Relaxed structures: Ti5In3

In Ti5In3, every Ti atom was replaced by Zr, Nb or Ta. Each began in the structure of Ti5In3, and the atoms and the lattice relaxed within its symmetry.

Ti5In3 (Cmmm), relaxed in optPBE-vdW (VASP):
{"group": "Cmmm", "cell": {"a": 8.492, "b": 8.527, "c": 4.175}, "sites": [["In", "2b", 0, 0.5, 0], ["In", "4h", 0.2464, 0, 0.5], ["Ti", "2a", 0, 0, 0], ["Ti", "4e", 0.25, 0.25, 0], ["Ti", "4j", 0, 0.235, 0.5]]}

Zr5In3 (Cmmm), relaxed in optPBE-vdW (VASP):
{"group": "Cmmm", "cell": {"a": 8.96, "b": 8.969, "c": 4.492}, "sites": [["In", "2b", 0, 0.5, 0], ["In", "4h", 0.2489, 0, 0.5], ["Zr", "2a", 0, 0, 0], ["Zr", "4e", 0.25, 0.25, 0], ["Zr", "4j", 0, 0.2416, 0.5]]}

Zr5In3 (Cmmm), relaxed in HSE12s (our DFT code):
{"group": "Cmmm", "cell": {"a": 8.818, "b": 9.032, "c": 4.484}, "sites": [["In", "2b", 0, 0.5, 0], ["In", "4h", 0.2488, 0.5, 0.5], ["Zr", "2a", 0, 0, 0], ["Zr", "4e", 0.25, 0.25, 0], ["Zr", "4j", 0, 0.2375, 0.5]]}

Nb5In3 (Cmmm), relaxed in optPBE-vdW (VASP):
{"group": "Cmmm", "cell": {"a": 9.035, "b": 9.066, "c": 3.795}, "sites": [["In", "2b", 0, 0.5, 0], ["In", "4j", 0, 0.2454, 0.5], ["Nb", "2a", 0, 0, 0], ["Nb", "4e", 0.25, 0.25, 0], ["Nb", "4h", 0.2418, 0, 0.5]]}

Nb5In3 (Cmmm), relaxed in HSE12s (our DFT code):
{"group": "Cmmm", "cell": {"a": 8.975, "b": 8.976, "c": 3.759}, "sites": [["In", "2b", 0, 0.5, 0], ["In", "4j", 0, 0.2456, 0.5], ["Nb", "2a", 0, 0, 0], ["Nb", "4e", 0.25, 0.25, 0], ["Nb", "4h", 0.2423, 0, 0.5]]}

Ta5In3 (Cmmm), relaxed in optPBE-vdW (VASP):
{"group": "Cmmm", "cell": {"a": 9.061, "b": 9.074, "c": 3.779}, "sites": [["In", "2b", 0, 0.5, 0], ["In", "4h", 0.2455, 0, 0.5], ["Ta", "2a", 0, 0, 0], ["Ta", "4e", 0.25, 0.25, 0], ["Ta", "4j", 0, 0.2435, 0.5]]}

Ta5In3 (Cmmm), relaxed in HSE12s (our DFT code):
{"group": "Cmmm", "cell": {"a": 8.976, "b": 9.004, "c": 3.754}, "sites": [["In", "2b", 0, 0.5, 0], ["In", "4h", 0.2453, 0, 0.5], ["Ta", "2a", 0, 0, 0], ["Ta", "4e", 0.25, 0.25, 0], ["Ta", "4j", 0, 0.2447, 0.5]]}

Zr5In3 (Cmmm), held on the lattice of Ti5In3, relaxed in r2SCAN (our DFT code):
{"group": "Cmmm", "cell": {"a": 8.415, "b": 8.516, "c": 4.148}, "sites": [["In", "2b", 0, 0.5, 0], ["In", "4h", 0.2455, 0.5, 0.5], ["Zr", "2a", 0, 0, 0], ["Zr", "4e", 0.25, 0.25, 0], ["Zr", "4j", 0, 0.2403, 0.5]]}

Zr5In3 (Cmmm), held on the lattice of Ti5In3, relaxed in PBEsol (our DFT code):
{"group": "Cmmm", "cell": {"a": 8.35, "b": 8.41, "c": 4.11}, "sites": [["In", "2b", 0, 0.5, 0], ["In", "4h", 0.246, 0.5, 0.5], ["Zr", "2a", 0, 0, 0], ["Zr", "4e", 0.25, 0.25, 0], ["Zr", "4j", 0, 0.2411, 0.5]]}

Zr5In3 (Cmmm), held on the lattice of Ti5In3, relaxed in optPBE-vdW (VASP):
{"group": "Cmmm", "cell": {"a": 8.493, "b": 8.527, "c": 4.175}, "sites": [["In", "2b", 0, 0.5, 0], ["In", "4h", 0.2471, 0.5, 0.5], ["Zr", "2a", 0, 0, 0], ["Zr", "4e", 0.25, 0.25, 0], ["Zr", "4j", 0, 0.2419, 0.5]]}

Zr5In3 (Cmmm), held on the lattice of Ti5In3, relaxed in HSE06 (our DFT code):
{"group": "Cmmm", "cell": {"a": 8.355, "b": 8.566, "c": 4.14}, "sites": [["In", "2b", 0, 0.5, 0], ["In", "4h", 0.2443, 0.5, 0.5], ["Zr", "2a", 0, 0, 0], ["Zr", "4e", 0.25, 0.25, 0], ["Zr", "4j", 0, 0.238, 0.5]]}

Zr5In3 (Cmmm), held on the lattice of Ti5In3, relaxed in HSE12s (our DFT code):
{"group": "Cmmm", "cell": {"a": 8.364, "b": 8.565, "c": 4.141}, "sites": [["In", "2b", 0, 0.5, 0], ["In", "4h", 0.2444, 0.5, 0.5], ["Zr", "2a", 0, 0, 0], ["Zr", "4e", 0.25, 0.25, 0], ["Zr", "4j", 0, 0.2383, 0.5]]}
